Trigonal IrRh3Sb4Se4 from first principles

This crystal was built from RhSbSe (P213) by replacing 25% of the Rh by Ir in an ordered pattern.

How was it computed?
Structure relaxed by HSE06 in the program VASP. Relaxed separately: r2SCAN (VASP) and the machine-learned potential MACE-MPA-0.

Computing times, on virtual CPUs of a shared Intel Xeon server
Method | k-points | One run
HSE06 (VASP) | 3×3×3 | not given
r2SCAN (VASP) | 4×4×4 | not given
MN15-L (VASP) | 4×4×4 | not given
r2SCAN50 (VASP) | 2×2×2 | not given
MACE-MPA-0 | n/a | under 1 s on 1 CPU
PBEsol+DMFT (w2dynamics) | 6×6×6 | 10 min on 8 CPUs
One run is the wall time to compute the 12-atom cell from scratch, at fixed geometry with those k-points, plus any analysis of its bands, orbitals and charges, which differs between methods. Semilocal runs correct the energies, forces and stresses of HSE06 (VASP) for a coarse k-mesh, and a single run's time leaves them out. DMFT's k-points and times are for primitive cells, which can have fewer atoms, and one run covers its bands and all the iterations of its loop.

Spin-orbit coupling is left out of the properties listed below, though the crystal holds Ir and Sb. The HSE06 k-mesh is coarse, which can put its gap about 0.05 eV off.

Where are the atoms?
The crystal is trigonal (R3). Its primitive cell in extended XYZ format, in Å:
12
Lattice="6.1783 0.0022 0.0022 0.0022 6.1783 0.0022 0.0022 0.0022 6.1783" pbc="T T T"
Se 5.388 5.388 5.388
Se 3.882 0.81 2.294
Se 2.294 3.882 0.81
Se 0.81 2.294 3.882
Ir 1.572 1.572 1.572
Rh 1.52 4.599 4.669
Rh 4.669 1.52 4.599
Rh 4.599 4.669 1.52
Sb 3.878 3.878 3.878
Sb 5.389 2.314 0.781
Sb 0.781 5.389 2.314
Sb 2.314 0.781 5.389

What does the calculation predict?
Property | HSE06 | r2SCAN | MACE-MPA-0
Band gap (eV) | 1.28 | 0.83 | n/a
Formation energy (eV/atom) | −0.762 | −0.623 | −0.531
Volume per atom (Å³) | 19.65 | 20.10 | 20.39
Bulk modulus (GPa) | n/a | n/a | 121
Harmonic-mean electron mass (m_e) | n/a | 0.368 | n/a

In HSE06 the gap is indirect. r2SCAN50 typically makes a semiconductor's gap 2.2 eV too wide. The hybrid r2SCAN50 in the program VASP disagrees on the band gap, giving 3.64 eV. Dynamical mean-field theory (PBEsol+DMFT in w2dynamics; U = 4.5 eV and J = 0.67 eV on Rh d; a static U of 2 eV on Sb p and 3 eV on Se p) describes the paramagnet at 600 K. Such results depend on U and J, and a gap is typically 0.6 eV off. The paramagnet is an insulator, whose states are 18% Rh d just below the gap and 38% just above. It has a gap of about 0.8 eV and no large unscreened d moment.

What is known of its stability?
At 0 K, MACE-MPA-0 finds no imaginary vibration at the zone centre.